Relaxed structures: BaAl2ZrO6

In BaAl2ZrO6, every Ba atom was replaced by Ca, Sr or Pb. Each began in the structure of BaAl2ZrO6, and the atoms and the lattice relaxed within its symmetry.

SrAl2ZrO6 (P4/mmm), unstable to distortion according to a learned potential, relaxed in PBEsol (Quantum ESPRESSO):
{"group": "P4/mmm", "cell": {"a": 3.672, "c": 7.364}, "sites": [["Al", "2g", 0, 0, 0.247], ["O", "1a", 0, 0, 0], ["O", "1b", 0, 0, 0.5], ["O", "4i", 0, 0.5, 0.2183], ["Sr", "1d", 0.5, 0.5, 0.5], ["Zr", "1c", 0.5, 0.5, 0]]}

SrAl2ZrO6 (P4/mmm), held on the lattice of BaAl2ZrO6, relaxed in PBEsol (Quantum ESPRESSO):
{"group": "P4/mmm", "cell": {"a": 3.734, "c": 7.443}, "sites": [["Al", "2g", 0, 0, 0.2455], ["O", "1a", 0, 0, 0], ["O", "1b", 0, 0, 0.5], ["O", "4i", 0, 0.5, 0.2169], ["Sr", "1d", 0.5, 0.5, 0.5], ["Zr", "1c", 0.5, 0.5, 0]]}
